Relaxed structures: CoSi2

Biaxial strain was applied to CoSi2 in the (111) plane. Positive strain is tensile. The atoms and the rest of the lattice relaxed, so that the only stress is the imposed one.

CoSi2 (Fm-3m), -1% biaxial strain in the (111) plane, relaxed in LDA (VASP):
{"group": "R-3m", "cell": {"a": 3.701, "c": 9.234}, "sites": [["Co", "3a", 0, 0, 0], ["Si", "6c", 0, 0, 0.2482]]}

CoSi2 (Fm-3m), -1% biaxial strain in the (111) plane, relaxed in SCAN+rVV10 (VASP):
{"group": "R-3m", "cell": {"a": 3.707, "c": 9.259}, "sites": [["Co", "3a", 0, 0, 0], ["Si", "6c", 0, 0, 0.2478]]}

CoSi2 (Fm-3m), -1% biaxial strain in the (111) plane, relaxed in r2SCAN+rVV10 (our DFT code):
{"group": "R-3m", "cell": {"a": 3.715, "c": 9.265}, "sites": [["Co", "3a", 0, 0, 0], ["Si", "6c", 0, 0, 0.2482]]}

CoSi2 (Fm-3m), +1% biaxial strain in the (111) plane, relaxed in r2SCAN (our DFT code):
{"group": "R-3m", "cell": {"a": 3.796, "c": 9.142}, "sites": [["Co", "3a", 0, 0, 0], ["Si", "6c", 0, 0, 0.2516]]}

CoSi2 (Fm-3m), +1% biaxial strain in the (111) plane, relaxed in PBEsol (our DFT code):
{"group": "R-3m", "cell": {"a": 3.794, "c": 9.135}, "sites": [["Co", "3a", 0, 0, 0], ["Si", "6c", 0, 0, 0.2516]]}

CoSi2 (Fm-3m), +1% biaxial strain in the (111) plane, relaxed in LDA (VASP):
{"group": "R-3m", "cell": {"a": 3.775, "c": 9.09}, "sites": [["Co", "3a", 0, 0, 0], ["Si", "6c", 0, 0, 0.2516]]}

CoSi2 (Fm-3m), +1% biaxial strain in the (111) plane, relaxed in SCAN+rVV10 (VASP):
{"group": "R-3m", "cell": {"a": 3.782, "c": 9.096}, "sites": [["Co", "3a", 0, 0, 0], ["Si", "6c", 0, 0, 0.252]]}

CoSi2 (Fm-3m), +1% biaxial strain in the (111) plane, relaxed in r2SCAN+rVV10 (our DFT code):
{"group": "R-3m", "cell": {"a": 3.79, "c": 9.128}, "sites": [["Co", "3a", 0, 0, 0], ["Si", "6c", 0, 0, 0.2516]]}

CoSi2 (Fm-3m), +2% biaxial strain in the (111) plane, relaxed in r2SCAN (our DFT code):
{"group": "R-3m", "cell": {"a": 3.833, "c": 9.079}, "sites": [["Co", "3a", 0, 0, 0], ["Si", "6c", 0, 0, 0.2533]]}

CoSi2 (Fm-3m), +2% biaxial strain in the (111) plane, relaxed in PBEsol (our DFT code):
{"group": "R-3m", "cell": {"a": 3.831, "c": 9.069}, "sites": [["Co", "3a", 0, 0, 0], ["Si", "6c", 0, 0, 0.2533]]}

CoSi2 (Fm-3m), +2% biaxial strain in the (111) plane, relaxed in LDA (VASP):
{"group": "R-3m", "cell": {"a": 3.813, "c": 9.023}, "sites": [["Co", "3a", 0, 0, 0], ["Si", "6c", 0, 0, 0.2533]]}

CoSi2 (Fm-3m), +2% biaxial strain in the (111) plane, relaxed in SCAN+rVV10 (VASP):
{"group": "R-3m", "cell": {"a": 3.819, "c": 9.021}, "sites": [["Co", "3a", 0, 0, 0], ["Si", "6c", 0, 0, 0.2541]]}

CoSi2 (Fm-3m), +2% biaxial strain in the (111) plane, relaxed in r2SCAN+rVV10 (our DFT code):
{"group": "R-3m", "cell": {"a": 3.827, "c": 9.064}, "sites": [["Co", "3a", 0, 0, 0], ["Si", "6c", 0, 0, 0.2534]]}

CoSi2 (Fm-3m), +2% biaxial strain in the (111) plane, other dimensions held, relaxed in r2SCAN (our DFT code):
{"group": "R-3m", "cell": {"a": 3.833, "c": 9.206}, "sites": [["Co", "3a", 0, 0, 0], ["Si", "6c", 0, 0, 0.2519]]}

CoSi2 (Fm-3m), +2% biaxial strain in the (111) plane, other dimensions held, relaxed in PBEsol (our DFT code):
{"group": "R-3m", "cell": {"a": 3.831, "c": 9.201}, "sites": [["Co", "3a", 0, 0, 0], ["Si", "6c", 0, 0, 0.2518]]}

CoSi2 (Fm-3m), +2% biaxial strain in the (111) plane, other dimensions held, relaxed in LDA (VASP):
{"group": "R-3m", "cell": {"a": 3.813, "c": 9.156}, "sites": [["Co", "3a", 0, 0, 0], ["Si", "6c", 0, 0, 0.2518]]}

CoSi2 (Fm-3m), +2% biaxial strain in the (111) plane, other dimensions held, relaxed in SCAN+rVV10 (VASP):
{"group": "R-3m", "cell": {"a": 3.819, "c": 9.171}, "sites": [["Co", "3a", 0, 0, 0], ["Si", "6c", 0, 0, 0.2522]]}

CoSi2 (Fm-3m), +2% biaxial strain in the (111) plane, other dimensions held, relaxed in r2SCAN+rVV10 (our DFT code):
{"group": "R-3m", "cell": {"a": 3.827, "c": 9.192}, "sites": [["Co", "3a", 0, 0, 0], ["Si", "6c", 0, 0, 0.2519]]}
